Relaxed structures: CaIrNiP2

In CaIrNiP2, one P atom in 10 was replaced by C, As or Te. All runs used one cell of 25 atoms, in which the atoms and the lattice relaxed.

CaIrNiP2 (I-4m2), relaxed in HSE06:
{"group": "I-4m2", "cell": {"a": 3.984, "c": 9.43}, "sites": [["Ca", "2a", 0, 0, 0], ["Ir", "2c", 0, 0.5, 0.25], ["Ni", "2d", 0, 0.5, 0.75], ["P", "4e", 0, 0, 0.3792]]}

C substituting for P in CaIrNiP2 (I-4m2), 1 in 10, relaxed in r2SCAN:
25
Lattice="2.0842 -5.8609 4.8059 -2.0842 5.8609 4.8059 -6.0003 -1.8692 4.8059" pbc="T T T"
Ir 0.024 -2.077 2.336
Ni -1.85 -0.085 2.333
P -0.016 -0.066 3.65
Ca -1.983 -1.92 4.736
Ca -2.043 1.905 4.812
P -4.067 3.941 5.862
P -3.898 -3.829 6.042
P -0.069 -0.011 6.042
P -0.047 -3.936 6.137
P -3.919 0.096 6.137
Ni -4.3 -1.892 7.041
Ni 0.333 -1.947 7.041
Ni -4.2 2.107 7.139
Ir -6.025 0.076 7.277
Ir -1.993 -3.332 7.388
Ir -1.974 -0.508 7.388
P -1.892 -5.599 8.272
P -2.074 1.759 8.272
P -6.035 2.088 8.456
C -1.983 -1.92 8.877
Ca -3.976 -3.883 9.539
Ca -4.007 0.116 9.618
Ir -3.991 -1.763 11.948
Ni -6.025 0.076 11.934
Ca -5.991 -1.826 14.345

C substituting for P in CaIrNiP2 (I-4m2), 1 in 10, relaxed in PBEsol:
25
Lattice="2.0743 -5.8329 4.7313 -2.0743 5.8329 4.7313 -5.9693 -1.8594 4.7313" pbc="T T T"
Ir 0.026 -2.061 2.32
Ni -1.862 -0.068 2.304
P -0.015 -0.056 3.604
Ca -1.973 -1.91 4.655
Ca -2.012 1.909 4.74
P -4.047 3.923 5.782
P -3.878 -3.818 5.937
P -0.067 -0.002 5.937
P -0.037 -3.921 5.965
P -3.908 0.1 5.965
Ni -4.247 -1.878 6.944
Ni 0.302 -1.942 6.944
Ni -4.158 2.08 7.036
Ir -5.995 0.076 7.128
Ir -1.971 -3.332 7.264
Ir -1.975 -0.489 7.264
P -1.876 -5.569 8.189
P -2.07 1.749 8.189
P -6.005 2.068 8.335
C -1.973 -1.91 8.723
Ca -3.954 -3.838 9.398
Ca -4.008 0.103 9.471
Ir -3.972 -1.76 11.783
Ni -5.995 0.076 11.784
Ca -5.961 -1.842 14.129

C substituting for P in CaIrNiP2 (I-4m2), 1 in 10, relaxed in HSE06:
25
Lattice="2.1001 -5.8469 4.7172 -2.1001 5.8469 4.7172 -6.0162 -1.8541 4.7172" pbc="T T T"
Ir 0.026 -2.071 2.319
Ni -1.849 -0.057 2.277
P -0.028 -0.058 3.595
Ca -1.986 -1.911 4.63
Ca -2.03 1.913 4.725
P -4.087 3.936 5.772
P -0.03 -3.923 5.937
P -3.904 -3.809 5.933
P -0.069 -0.013 5.933
P -3.943 0.101 5.937
Ni -4.327 -1.873 6.905
Ni 0.354 -1.949 6.905
Ni -4.224 2.082 6.994
Ir -6.045 0.085 7.125
Ir -1.977 -3.325 7.237
Ir -1.996 -0.497 7.237
P -1.892 -5.588 8.206
P -2.081 1.766 8.206
P -6.045 2.083 8.312
C -1.986 -1.911 8.699
Ca -3.975 -3.839 9.359
Ca -4.043 0.112 9.443
Ni -6.045 0.085 11.739
Ir -3.999 -1.751 11.754
Ca -6.015 -1.837 14.076

As substituting for P in CaIrNiP2 (I-4m2), 1 in 10, relaxed in r2SCAN:
25
Lattice="1.7798 -5.9475 4.7991 -1.7798 5.9475 4.7991 -6.087 -2.231 4.7991" pbc="T T T"
Ir -0.078 -2.013 2.426
Ni -2.063 -0.121 2.439
P -0.045 0.001 3.611
Ca 1.747 -5.946 4.815
Ca -1.951 1.95 4.753
Ca -2.079 -2.082 4.856
P -4.213 -4.193 5.916
P -0.193 -3.977 6.046
P -3.965 -0.187 6.046
P -3.859 3.866 6.041
Ir -2.262 -4.243 7.132
Ni -4.252 -2.266 7.125
Ni 0.094 -1.898 7.125
Ir -1.896 0.079 7.132
Ir -6.012 -0.224 7.215
Ni -3.875 1.905 7.238
As -2.079 -2.082 8.346
P -5.893 1.783 8.41
P -2.228 -6.129 8.488
P -1.929 1.965 8.488
Ca -4.125 -4.166 9.614
Ca -3.986 -0.166 9.552
P -6.032 -2.202 10.715
Ir -4.08 -2.15 12.024
Ni -6.012 -0.224 12.011

As substituting for P in CaIrNiP2 (I-4m2), 1 in 10, relaxed in PBEsol:
25
Lattice="1.7796 -5.9124 4.771 -1.7796 5.9124 4.771 -6.0452 -2.2056 4.771" pbc="T T T"
Ir -0.08 -2.006 2.41
Ni -2.048 -0.11 2.419
P -0.044 -0.001 3.597
Ca -1.94 1.939 4.725
Ca 1.753 -5.91 4.788
Ca -2.062 -2.065 4.826
P -4.183 -4.163 5.875
P -0.185 -3.953 6.003
P -3.94 -0.176 6.003
P -3.842 3.848 5.985
Ir -2.24 -4.208 7.095
Ni -4.208 -2.241 7.089
Ni 0.084 -1.889 7.089
Ir -1.884 0.078 7.095
Ir -5.975 -0.211 7.169
Ni -3.856 1.893 7.19
As -2.062 -2.065 8.3
P -5.86 1.784 8.368
P -2.207 -6.083 8.453
P -1.917 1.954 8.453
Ca -3.964 -0.156 9.496
Ca -4.098 -4.132 9.559
P -5.986 -2.172 10.646
Ni -5.975 -0.211 11.941
Ir -4.044 -2.124 11.952

As substituting for P in CaIrNiP2 (I-4m2), 1 in 10, relaxed in HSE06:
25
Lattice="1.746 -5.9434 4.7555 -1.746 5.9434 4.7555 -6.1049 -2.2694 4.7555" pbc="T T T"
Ir -0.058 -2.017 2.398
Ni -2.011 -0.117 2.42
P -0.037 -0.001 3.568
Ca -1.945 1.941 4.708
Ca 1.706 -5.938 4.777
Ca -2.093 -2.096 4.809
P -4.233 -4.209 5.847
P -0.231 -3.974 5.994
P -3.954 -0.219 5.994
P -3.839 3.847 6.002
Ir -2.305 -4.275 7.073
Ni -4.261 -2.284 7.063
Ni 0.076 -1.909 7.063
Ir -6.018 -0.259 7.146
Ir -1.88 0.082 7.073
Ni -3.92 1.867 7.175
As -2.093 -2.096 8.284
P -5.895 1.751 8.324
P -2.228 -6.158 8.41
P -1.957 1.965 8.41
Ca -4.146 -4.198 9.533
Ca -3.986 -0.19 9.464
P -6.057 -2.253 10.603
Ir -4.127 -2.176 11.909
Ni -6.018 -0.259 11.909

Te substituting for P in CaIrNiP2 (I-4m2), 1 in 10, relaxed in r2SCAN:
25
Lattice="2.0059 -6.2033 4.8092 -2.0059 6.2033 4.8092 -6.1308 -2.1059 4.8092" pbc="T T T"
Ir -0.054 -1.973 2.488
Ni -2.128 -0.205 2.584
P -0.123 0.052 3.617
Ca -2.035 2.152 4.751
Ca -2.051 -2.083 4.943
P -4.119 -4.135 6.097
P -0.011 -4.061 6.061
P -4.092 -0.105 6.061
P -4.057 4.12 6.165
Ir -2.038 -4.571 7.038
Ni -4.529 -2.103 6.956
Ni 0.427 -2.063 6.956
Ir -2.064 0.405 7.038
Ir -6.12 -0.034 7.26
Ni -3.98 2.242 7.393
Te -2.051 -2.083 8.211
P -5.985 1.985 8.426
P -2.136 -6.361 8.452
P -1.966 2.195 8.452
Ca -4.011 -4.171 9.56
Ca -4.073 -0.115 9.56
Ca -0.091 0.005 9.56
P -6.115 -2.137 10.906
Ir -4.048 -2.193 12.106
Ni -6.12 -0.034 12.103

Te substituting for P in CaIrNiP2 (I-4m2), 1 in 10, relaxed in PBEsol:
25
Lattice="2.0048 -6.1441 4.7477 -2.0048 6.1441 4.7477 -6.0997 -2.0768 4.7477" pbc="T T T"
Ir -0.048 -1.973 2.451
Ni -2.088 -0.14 2.501
P -0.103 0.038 3.608
Ca -2.043 2.133 4.685
Ca -2.039 -2.06 4.854
P -4.1 -4.086 5.989
P -0.006 -4.054 5.983
P -4.072 -0.065 5.983
P -4.044 4.085 6.059
Ni -4.46 -2.068 6.914
Ni 0.382 -2.051 6.914
Ir -2.039 -4.505 6.956
Ir -2.039 0.386 6.956
Ir -6.091 -0.026 7.176
Ni -3.995 2.165 7.249
Te -2.039 -2.06 8.095
P -2.108 -6.284 8.372
P -5.979 1.987 8.356
P -1.97 2.165 8.372
Ca -3.999 -4.124 9.449
Ca -4.04 -0.108 9.433
Ca -0.078 0.005 9.449
P -6.077 -2.11 10.737
Ir -4.03 -2.147 11.946
Ni -6.091 -0.026 11.926

Te substituting for P in CaIrNiP2 (I-4m2), 1 in 10, relaxed in HSE06:
25
Lattice="2.0165 -6.2274 4.7557 -2.0165 6.2274 4.7557 -6.1217 -2.1006 4.7557" pbc="T T T"
Ir -0.076 -1.968 2.458
Ni -2.123 -0.234 2.568
P -0.131 0.056 3.587
Ca -2.037 2.166 4.71
Ca -2.045 -2.086 4.903
P -4.095 -4.134 6.034
P 0.003 -4.038 5.972
P -4.093 -0.133 5.972
P 0.005 -0.037 6.034
P -4.062 4.142 6.071
Ni -4.55 -2.111 6.861
Ni 0.459 -2.061 6.861
Ir -2.006 -4.585 6.971
Ir -2.084 0.414 6.971
Ir -6.114 -0.022 7.191
Ni -3.984 2.29 7.324
Te -2.045 -2.086 8.141
P -5.976 2 8.342
P -2.143 -6.391 8.355
P -1.948 2.22 8.355
Ca -3.997 -4.181 9.44
Ca -0.094 0.01 9.44
Ca -4.07 -0.11 9.466
Ir -4.014 -2.204 11.969
Ni -6.114 -0.022 11.967
